Relaxed structures: KAs4O6Cl

In KAs4O6Cl, every Cl atom was replaced by Br or I. Each began in the structure of KAs4O6Cl, and the atoms and the lattice relaxed within its symmetry.

KAs4O6Cl (P6/mmm), relaxed in r2SCAN (VASP):
{"group": "P6/mmm", "cell": {"a": 5.257, "c": 8.925}, "sites": [["As", "4h", "1/3", "2/3", 0.2052], ["Cl", "1a", 0, 0, 0], ["K", "1b", 0, 0, 0.5], ["O", "6i", 0, 0.5, 0.315]]}

KAs4O6Cl (P6/mmm), relaxed in PBEsol (VASP):
{"group": "P6/mmm", "cell": {"a": 5.266, "c": 8.907}, "sites": [["As", "4h", "1/3", "2/3", 0.1998], ["Cl", "1a", 0, 0, 0], ["K", "1b", 0, 0, 0.5], ["O", "6i", 0, 0.5, 0.312]]}

KAs4O6Cl (P6/mmm), relaxed in MS2 (VASP):
{"group": "P6/mmm", "cell": {"a": 5.264, "c": 9.007}, "sites": [["As", "4h", "1/3", "2/3", 0.2033], ["Cl", "1a", 0, 0, 0], ["K", "1b", 0, 0, 0.5], ["O", "6i", 0, 0.5, 0.3135]]}

KAs4O6Cl (P6/mmm), relaxed in LDA (CP2K):
{"group": "P6/mmm", "cell": {"a": 5.205, "c": 8.556}, "sites": [["As", "4h", "1/3", "2/3", 0.2026], ["Cl", "1a", 0, 0, 0], ["K", "1b", 0, 0, 0.5], ["O", "6i", 0, 0.5, 0.3202]]}

KAs4O6Br (P6/mmm), relaxed in r2SCAN (VASP):
{"group": "P6/mmm", "cell": {"a": 5.272, "c": 9.009}, "sites": [["As", "4h", "1/3", "2/3", 0.208], ["Br", "1a", 0, 0, 0], ["K", "1b", 0, 0, 0.5], ["O", "6i", 0, 0.5, 0.3167]]}

KAs4O6Br (P6/mmm), relaxed in PBEsol (VASP):
{"group": "P6/mmm", "cell": {"a": 5.277, "c": 8.966}, "sites": [["As", "4h", "1/3", "2/3", 0.2016], ["Br", "1a", 0, 0, 0], ["K", "1b", 0, 0, 0.5], ["O", "6i", 0, 0.5, 0.3131]]}

KAs4O6Br (P6/mmm), relaxed in MS2 (VASP):
{"group": "P6/mmm", "cell": {"a": 5.277, "c": 9.076}, "sites": [["As", "4h", "1/3", "2/3", 0.2056], ["Br", "1a", 0, 0, 0], ["K", "1b", 0, 0, 0.5], ["O", "6i", 0, 0.5, 0.3149]]}

KAs4O6Br (P6/mmm), relaxed in LDA (CP2K):
{"group": "P6/mmm", "cell": {"a": 5.22, "c": 8.615}, "sites": [["As", "4h", "1/3", "2/3", 0.205], ["Br", "1a", 0, 0, 0], ["K", "1b", 0, 0, 0.5], ["O", "6i", 0, 0.5, 0.3217]]}

KAs4O6I (P6/mmm), relaxed in r2SCAN (VASP):
{"group": "P6/mmm", "cell": {"a": 5.295, "c": 9.265}, "sites": [["As", "4h", "1/3", "2/3", 0.2163], ["I", "1a", 0, 0, 0], ["K", "1b", 0, 0, 0.5], ["O", "6i", 0, 0.5, 0.3219]]}

KAs4O6I (P6/mmm), relaxed in MS2 (VASP):
{"group": "P6/mmm", "cell": {"a": 5.3, "c": 9.267}, "sites": [["As", "4h", "1/3", "2/3", 0.212], ["I", "1a", 0, 0, 0], ["K", "1b", 0, 0, 0.5], ["O", "6i", 0, 0.5, 0.3189]]}

KAs4O6I (P6/mmm), relaxed in LDA (CP2K):
{"group": "P6/mmm", "cell": {"a": 5.245, "c": 8.755}, "sites": [["As", "4h", "1/3", "2/3", 0.2102], ["I", "1a", 0, 0, 0], ["K", "1b", 0, 0, 0.5], ["O", "6i", 0, 0.5, 0.3249]]}

KAs4O6Br (P6/mmm), held on the lattice of KAs4O6Cl, relaxed in r2SCAN (VASP):
{"group": "P6/mmm", "cell": {"a": 5.258, "c": 8.924}, "sites": [["As", "4h", "1/3", "2/3", 0.2081], ["Br", "1a", 0, 0, 0], ["K", "1b", 0, 0, 0.5], ["O", "6i", 0, 0.5, 0.3181]]}

KAs4O6Br (P6/mmm), held on the lattice of KAs4O6Cl, relaxed in PBEsol (VASP):
{"group": "P6/mmm", "cell": {"a": 5.266, "c": 8.907}, "sites": [["As", "4h", "1/3", "2/3", 0.2019], ["Br", "1a", 0, 0, 0], ["K", "1b", 0, 0, 0.5], ["O", "6i", 0, 0.5, 0.3142]]}

KAs4O6Br (P6/mmm), held on the lattice of KAs4O6Cl, relaxed in MS2 (VASP):
{"group": "P6/mmm", "cell": {"a": 5.264, "c": 9.007}, "sites": [["As", "4h", "1/3", "2/3", 0.2057], ["Br", "1a", 0, 0, 0], ["K", "1b", 0, 0, 0.5], ["O", "6i", 0, 0.5, 0.316]]}

KAs4O6Br (P6/mmm), held on the lattice of KAs4O6Cl, relaxed in LDA (CP2K):
{"group": "P6/mmm", "cell": {"a": 5.205, "c": 8.554}, "sites": [["As", "4h", "1/3", "2/3", 0.2052], ["Br", "1a", 0, 0, 0], ["K", "1b", 0, 0, 0.5], ["O", "6i", 0, 0.5, 0.323]]}
